Relaxed structures: Cd2HgSTe2

A uniaxial stress strained Cd2HgSTe2 along [001]. Positive strain is tensile. Indices refer to the conventional cell of the ordered crystal (Imm2). On the tetragonal axes of the simpler crystal in which Cd and Hg aren't told apart, [001] is of the type <001>. The atoms and the rest of the lattice relaxed, so that the only stress is the imposed one.

Cd2HgSTe2 (Imm2), relaxed in WC (Quantum ESPRESSO):
{"group": "Imm2", "cell": {"a": 4.472, "b": 4.474, "c": 18.73}, "sites": [["Cd", "2a", 0, 0, 0.0005], ["Cd", "2a", 0, 0, 0.68], ["Hg", "2a", 0, 0, 0.3202], ["S", "2b", 0, 0.5, 0.2485], ["Te", "2b", 0, 0.5, 0.5901], ["Te", "2b", 0, 0.5, 0.9107]]}

Cd2HgSTe2 (Imm2), -1.6% uniaxial strain along [001], relaxed in r2SCAN (VASP):
{"group": "Imm2", "cell": {"a": 4.539, "b": 4.541, "c": 18.528}, "sites": [["Cd", "2b", 0, 0.5, 0.0004], ["Cd", "2b", 0, 0.5, 0.6803], ["Hg", "2b", 0, 0.5, 0.3207], ["S", "2a", 0, 0, 0.2483], ["Te", "2a", 0, 0, 0.5901], ["Te", "2a", 0, 0, 0.9102]]}

Cd2HgSTe2 (Imm2), -1.6% uniaxial strain along [001], relaxed in PBEsol (VASP):
{"group": "Imm2", "cell": {"a": 4.492, "b": 4.493, "c": 18.394}, "sites": [["Cd", "2b", 0, 0.5, 0.3199], ["Cd", "2b", 0, 0.5, 0.9996], ["Hg", "2b", 0, 0.5, 0.6794], ["S", "2a", 0, 0, 0.2515], ["Te", "2a", 0, 0, 0.5896], ["Te", "2a", 0, 0, 0.91]]}

Cd2HgSTe2 (Imm2), -1.6% uniaxial strain along [001], relaxed in LDA (CP2K):
{"group": "Imm2", "cell": {"a": 4.457, "b": 4.465, "c": 18.264}, "sites": [["Cd", "2a", 0, 0, 0.3199], ["Cd", "2a", 0, 0, 0.9996], ["Hg", "2a", 0, 0, 0.6799], ["S", "2b", 0, 0.5, 0.251], ["Te", "2b", 0, 0.5, 0.5897], ["Te", "2b", 0, 0.5, 0.9099]]}

Cd2HgSTe2 (Imm2), -0.8% uniaxial strain along [001], relaxed in r2SCAN (VASP):
{"group": "Imm2", "cell": {"a": 4.524, "b": 4.526, "c": 18.679}, "sites": [["Cd", "2b", 0, 0.5, 0.0004], ["Cd", "2b", 0, 0.5, 0.6801], ["Hg", "2b", 0, 0.5, 0.3208], ["S", "2a", 0, 0, 0.2483], ["Te", "2a", 0, 0, 0.59], ["Te", "2a", 0, 0, 0.9103]]}

Cd2HgSTe2 (Imm2), -0.8% uniaxial strain along [001], relaxed in PBEsol (VASP):
{"group": "Imm2", "cell": {"a": 4.477, "b": 4.479, "c": 18.543}, "sites": [["Cd", "2a", 0, 0, 0.3201], ["Cd", "2a", 0, 0, 0.9996], ["Hg", "2a", 0, 0, 0.6793], ["S", "2b", 0, 0.5, 0.2515], ["Te", "2b", 0, 0.5, 0.5895], ["Te", "2b", 0, 0.5, 0.9101]]}

Cd2HgSTe2 (Imm2), -0.8% uniaxial strain along [001], relaxed in LDA (CP2K):
{"group": "Imm2", "cell": {"a": 4.443, "b": 4.45, "c": 18.413}, "sites": [["Cd", "2b", 0, 0.5, 0.32], ["Cd", "2b", 0, 0.5, 0.9996], ["Hg", "2b", 0, 0.5, 0.6798], ["S", "2a", 0, 0, 0.251], ["Te", "2a", 0, 0, 0.5896], ["Te", "2a", 0, 0, 0.91]]}

Cd2HgSTe2 (Imm2), +0.8% uniaxial strain along [001], relaxed in r2SCAN (VASP):
{"group": "Imm2", "cell": {"a": 4.497, "b": 4.497, "c": 18.98}, "sites": [["Cd", "2b", 0, 0.5, 0.3202], ["Cd", "2b", 0, 0.5, 0.9996], ["Hg", "2b", 0, 0.5, 0.6789], ["S", "2a", 0, 0, 0.2516], ["Te", "2a", 0, 0, 0.5896], ["Te", "2a", 0, 0, 0.9102]]}

Cd2HgSTe2 (Imm2), +0.8% uniaxial strain along [001], relaxed in PBEsol (VASP):
{"group": "Imm2", "cell": {"a": 4.449, "b": 4.45, "c": 18.842}, "sites": [["Cd", "2b", 0, 0.5, 0.3204], ["Cd", "2b", 0, 0.5, 0.9996], ["Hg", "2b", 0, 0.5, 0.679], ["S", "2a", 0, 0, 0.2514], ["Te", "2a", 0, 0, 0.5894], ["Te", "2a", 0, 0, 0.9102]]}

Cd2HgSTe2 (Imm2), +0.8% uniaxial strain along [001], relaxed in LDA (CP2K):
{"group": "Imm2", "cell": {"a": 4.416, "b": 4.42, "c": 18.71}, "sites": [["Cd", "2a", 0, 0, 0.3203], ["Cd", "2a", 0, 0, 0.9997], ["Hg", "2a", 0, 0, 0.6796], ["S", "2b", 0, 0.5, 0.2509], ["Te", "2b", 0, 0.5, 0.5894], ["Te", "2b", 0, 0.5, 0.9101]]}

Cd2HgSTe2 (Imm2), +1.6% uniaxial strain along [001], relaxed in r2SCAN (VASP):
{"group": "Imm2", "cell": {"a": 4.481, "b": 4.482, "c": 19.131}, "sites": [["Cd", "2b", 0, 0.5, 0.0004], ["Cd", "2b", 0, 0.5, 0.6796], ["Hg", "2b", 0, 0.5, 0.3212], ["S", "2a", 0, 0, 0.2484], ["Te", "2a", 0, 0, 0.5897], ["Te", "2a", 0, 0, 0.9105]]}

Cd2HgSTe2 (Imm2), +1.6% uniaxial strain along [001], relaxed in PBEsol (VASP):
{"group": "Imm2", "cell": {"a": 4.435, "b": 4.435, "c": 18.992}, "sites": [["Cd", "2b", 0, 0.5, 0.0004], ["Cd", "2b", 0, 0.5, 0.6795], ["Hg", "2b", 0, 0.5, 0.3211], ["S", "2a", 0, 0, 0.2486], ["Te", "2a", 0, 0, 0.5897], ["Te", "2a", 0, 0, 0.9107]]}

Cd2HgSTe2 (Imm2), +1.6% uniaxial strain along [001], relaxed in WC (Quantum ESPRESSO):
{"group": "Imm2", "cell": {"a": 4.443, "b": 4.446, "c": 19.03}, "sites": [["Cd", "2a", 0, 0, 0.0005], ["Cd", "2a", 0, 0, 0.6797], ["Hg", "2a", 0, 0, 0.3205], ["S", "2b", 0, 0.5, 0.2486], ["Te", "2b", 0, 0.5, 0.5899], ["Te", "2b", 0, 0.5, 0.9108]]}

Cd2HgSTe2 (Imm2), +1.6% uniaxial strain along [001], relaxed in LDA (CP2K):
{"group": "Imm2", "cell": {"a": 4.403, "b": 4.406, "c": 18.858}, "sites": [["Cd", "2b", 0, 0.5, 0.3204], ["Cd", "2b", 0, 0.5, 0.9997], ["Hg", "2b", 0, 0.5, 0.6795], ["S", "2a", 0, 0, 0.2509], ["Te", "2a", 0, 0, 0.5894], ["Te", "2a", 0, 0, 0.9102]]}

Cd2HgSTe2 (Imm2), +1.6% uniaxial strain along [001], other dimensions held, relaxed in r2SCAN (VASP):
{"group": "Imm2", "cell": {"a": 4.51, "b": 4.511, "c": 19.131}, "sites": [["Cd", "2a", 0, 0, 0.0004], ["Cd", "2a", 0, 0, 0.6797], ["Hg", "2a", 0, 0, 0.3213], ["S", "2b", 0, 0.5, 0.2484], ["Te", "2b", 0, 0.5, 0.5898], ["Te", "2b", 0, 0.5, 0.9105]]}

Cd2HgSTe2 (Imm2), +1.6% uniaxial strain along [001], other dimensions held, relaxed in PBEsol (VASP):
{"group": "Imm2", "cell": {"a": 4.463, "b": 4.464, "c": 18.992}, "sites": [["Cd", "2a", 0, 0, 0.3205], ["Cd", "2a", 0, 0, 0.9996], ["Hg", "2a", 0, 0, 0.6789], ["S", "2b", 0, 0.5, 0.2514], ["Te", "2b", 0, 0.5, 0.5893], ["Te", "2b", 0, 0.5, 0.9103]]}

Cd2HgSTe2 (Imm2), +1.6% uniaxial strain along [001], other dimensions held, relaxed in LDA (CP2K):
{"group": "Imm2", "cell": {"a": 4.429, "b": 4.435, "c": 18.858}, "sites": [["Cd", "2a", 0, 0, 0.3204], ["Cd", "2a", 0, 0, 0.9997], ["Hg", "2a", 0, 0, 0.6794], ["S", "2b", 0, 0.5, 0.2509], ["Te", "2b", 0, 0.5, 0.5894], ["Te", "2b", 0, 0.5, 0.9102]]}
